Relaxed structures: Ca6MoO8

One point defect at a time was put into Ca6MoO8: O vacancy (6-fold site); Mo interstitial; H interstitial. The perfect cell has 30 atoms. Its lattice was held, and the atoms relaxed.

Ca6MoO8 (Fm-3m), spin-polarized, relaxed in PBEsol:
{"group": "Fm-3m", "cell": {"a": 9.4}, "sites": [["Ca", "24d", 0, 0.25, 0.25], ["Mo", "4a", 0, 0, 0], ["O", "8c", 0.25, 0.25, 0.25], ["O", "24e", 0, 0, 0.2191]]}

A neutral O vacancy (6-fold site) in Ca6MoO8 (Fm-3m), 30-atom cell, spin-polarized, relaxed in PBEsol:
{"group": "P-4m2", "cell": {"a": 6.646, "c": 9.4}, "sites": [["Ca", "2e", 0, 0, 0.244], ["Ca", "2f", 0.5, 0.5, 0.2479], ["Ca", "4h", 0.2507, 0.2507, 0], ["Ca", "4i", 0.2544, 0.2544, 0.5], ["Mo", "2g", 0, 0.5, 0.2497], ["O", "1a", 0, 0, 0], ["O", "1b", 0.5, 0.5, 0], ["O", "1c", 0.5, 0.5, 0.5], ["O", "2g", 0, 0.5, 0.0294], ["O", "2g", 0, 0.5, 0.4699], ["O", "8l", 0.2199, 0.2793, 0.2505]]}

A neutral O vacancy (6-fold site) in Ca6MoO8 (Fm-3m), 30-atom cell, spin-polarized, relaxed in r2SCAN:
{"group": "P-4m2", "cell": {"a": 6.689, "c": 9.46}, "sites": [["Ca", "2e", 0, 0, 0.2401], ["Ca", "2f", 0.5, 0.5, 0.2469], ["Ca", "4h", 0.2511, 0.2511, 0], ["Ca", "4i", 0.2574, 0.2574, 0.5], ["Mo", "2g", 0, 0.5, 0.2506], ["O", "1a", 0, 0, 0], ["O", "1b", 0.5, 0.5, 0], ["O", "1c", 0.5, 0.5, 0.5], ["O", "2g", 0, 0.5, 0.0303], ["O", "2g", 0, 0.5, 0.4734], ["O", "8l", 0.2217, 0.2741, 0.2528]]}

A neutral Mo interstitial in Ca6MoO8 (Fm-3m), 30-atom cell, spin-polarized, relaxed in PBEsol:
31
Lattice="0 -4.6998 -4.6998 0 -4.6998 4.6998 -9.3995 0 0" pbc="T T T"
Mo -0.202 -4.7 -4.686
O -7.499 -4.7 -4.599
Ca -2.574 -4.7 -2.43
O -0.19 -4.7 -2.44
Ca -0.188 -7.073 -2.322
Ca -7.099 -4.7 -2.252
Ca -0.188 -2.326 -2.322
Ca -4.81 -7.077 -2.197
O -7.189 -7.048 -2.247
O -7.189 -2.351 -2.247
Ca -4.81 -2.323 -2.197
O -4.766 -4.7 -1.809
O -0.166 -7.163 0.027
Ca -2.546 -7.121 -0.002
O -2.458 -4.7 -0.022
Ca -2.546 -2.278 -0.002
O -0.166 -2.236 0.027
Ca -7.139 -7.067 0.106
Ca -0.161 -4.7 0.051
Ca -7.139 -2.333 0.106
O -4.824 -6.747 0.163
O -7.238 -4.7 0.152
O -4.824 -2.653 0.163
Mo -4.492 -4.7 0.327
Mo -2.7 -4.7 2.162
O -2.522 -7.003 2.335
O -2.522 -2.396 2.335
O -4.828 -4.7 2.365
Ca -7.163 -4.7 2.486
O -0.325 -4.7 2.463
O -2.325 -4.7 4.468

A neutral Mo interstitial in Ca6MoO8 (Fm-3m), 30-atom cell, spin-polarized, relaxed in r2SCAN:
31
Lattice="0 -4.73 -4.73 0 -4.73 4.73 -9.46 0 0" pbc="T T T"
Mo -0.19 -4.73 -4.714
O -7.537 -4.73 -4.631
O -0.191 -4.73 -2.457
Ca -2.602 -4.73 -2.443
O -7.24 -7.092 -2.263
Ca -0.189 -7.116 -2.337
Ca -7.136 -4.73 -2.269
O -7.24 -2.368 -2.263
Ca -0.189 -2.344 -2.337
Ca -4.844 -7.124 -2.208
Ca -4.844 -2.336 -2.208
O -4.805 -4.73 -1.835
Ca -2.569 -7.177 -0.003
O -0.167 -7.212 0.029
O -2.471 -4.73 -0.037
Ca -0.16 -4.73 0.049
Ca -2.569 -2.283 -0.003
O -0.167 -2.248 0.029
Ca -7.173 -7.114 0.105
O -7.3 -4.73 0.144
Ca -7.173 -2.346 0.105
O -4.852 -6.801 0.165
O -4.852 -2.659 0.165
Mo -4.533 -4.73 0.321
Mo -2.724 -4.73 2.179
O -2.536 -7.075 2.353
O -4.896 -4.73 2.372
O -2.536 -2.385 2.353
Ca -7.212 -4.73 2.498
O -0.291 -4.73 2.483
O -2.33 -4.73 4.538

A neutral H interstitial in Ca6MoO8 (Fm-3m), 30-atom cell, spin-polarized, relaxed in PBEsol:
{"group": "Amm2", "cell": {"a": 9.4, "b": 9.4, "c": 9.4}, "sites": [["Ca", "4c", 0.2543, 0, 0.7565], ["Ca", "4c", 0.2603, 0, 0.2597], ["Ca", "4d", 0, 0.2416, 0.7594], ["Ca", "4e", 0.5, 0.2482, 0.7573], ["Ca", "8f", 0.2497, 0.2496, 0.008], ["H", "2a", 0, 0, 0.1426], ["Mo", "2a", 0, 0, 0.5122], ["Mo", "2b", 0.5, 0, 0.0073], ["O", "2a", 0, 0, 0.2471], ["O", "2a", 0, 0, 0.7275], ["O", "2b", 0.5, 0, 0.2307], ["O", "2b", 0.5, 0, 0.7848], ["O", "4c", 0.2213, 0, 0.5058], ["O", "4c", 0.277, 0, 0.0082], ["O", "4d", 0, 0.2231, 0.507], ["O", "4e", 0.5, 0.2185, 0.0076], ["O", "8f", 0.2497, 0.2498, 0.758]]}

A neutral H interstitial in Ca6MoO8 (Fm-3m), 30-atom cell, spin-polarized, relaxed in r2SCAN:
{"group": "Amm2", "cell": {"a": 9.46, "b": 9.46, "c": 9.46}, "sites": [["Ca", "4c", 0.2549, 0, 0.7545], ["Ca", "4c", 0.2614, 0, 0.2616], ["Ca", "4d", 0, 0.2408, 0.7595], ["Ca", "4e", 0.5, 0.2481, 0.7572], ["Ca", "8f", 0.2482, 0.249, 0.5079], ["H", "2a", 0, 0, 0.1451], ["Mo", "2a", 0, 0, 0.5115], ["Mo", "2b", 0.5, 0, 0.0071], ["O", "2a", 0, 0, 0.2476], ["O", "2a", 0, 0, 0.7281], ["O", "2b", 0.5, 0, 0.2336], ["O", "2b", 0.5, 0, 0.7815], ["O", "4c", 0.2252, 0, 0.5058], ["O", "4c", 0.2835, 0, 0.008], ["O", "4d", 0, 0.227, 0.5069], ["O", "4e", 0.5, 0.2153, 0.0074], ["O", "8f", 0.2499, 0.2499, 0.7579]]}
